Computed properties of YScPdAg (Amm2)

This crystal was derived from YScPdCu (Amm2) by replacing Cu by Ag.

Method
The geometry is from r2SCAN (our DFT code, 500 eV cutoff) under symmetry constraints. Values from PBEsol (our DFT code) follow a separate relaxation.

Computing times, on virtual CPUs of a shared AMD EPYC server
Method | k-points | One run
r2SCAN (our DFT code) | 8×11×11 | 86 s on 1 CPU
PBEsol (our DFT code) | 8×11×11 | 43 s on 1 CPU
rMS-RPBEl (VASP) | 8×11×11 | not given
r2SCAN+SOC (our DFT code) | 8×11×11 | 86 s on 2 CPUs
HSE06 (our DFT code) | 7×9×9 | 51 s on 6 CPUs
One run is the wall time to compute the 4-atom cell from scratch, at fixed geometry with those k-points, plus any analysis of its bands, orbitals and charges, which differs between methods.

The plasma energy is the unscreened one, from the bands' slopes on the Fermi surface, which was sampled on a fine grid of its own, and not on the k-mesh. It is not the plasmon's energy, which is shifted by transitions between bands. Among metals that have been measured, Drude fits to optical data mostly come within 10% of such values for simple and noble metals. They are up to about 40% lower for transition metals and their compounds, and lower still for strongly correlated ones. The mean over directions is a root mean square. The product ρλ of resistivity and mean free path follows from the Fermi surface alone, which was sampled on a fine grid of its own, and not on the k-mesh. It assumes one mean free path λ for all electrons, and gives neither ρ nor λ by itself. The smaller it is, the less resistivity a thin film's or wire's surfaces add. As a guide to real films it is rough: among metals that have been measured, fits to resistivity against thickness match it for some, and are larger for most, at times tenfold. The mean over directions is a harmonic one.

Structure
data_YScPdAg
_symmetry_space_group_name_H-M 'Amm2'
_symmetry_Int_Tables_number 38
_cell_length_a 4.65
_cell_length_b 3.583
_cell_length_c 10.327
_cell_angle_alpha 90
_cell_angle_beta 90
_cell_angle_gamma 90
loop_
_atom_site_label
_atom_site_fract_x
_atom_site_fract_y
_atom_site_fract_z
Sc1 0.5 0 0.2801
Ag1 0.5 0 0.5625
Y1 0 0 0.9996
Pd1 0 0 0.7279

Stability
At 0 K, the machine-learned potential PET-OMat-S finds no imaginary vibration in a supercell of 32 atoms.

Properties
Formation energy (eV/atom): r2SCAN gives −0.566, PBEsol gives −0.551
Volume per atom (Å³): r2SCAN gives 21.51, PBEsol gives 20.82
Drude plasma energy (mean over directions), in eV: r2SCAN gives 3.78, PBEsol gives 3.62
Resistivity times mean free path, ρλ (mean over directions), in 10⁻¹⁶ Ω m²: r2SCAN gives 16.1, PBEsol gives 16.2

It has no band gap in r2SCAN. It has none in HSE06 either.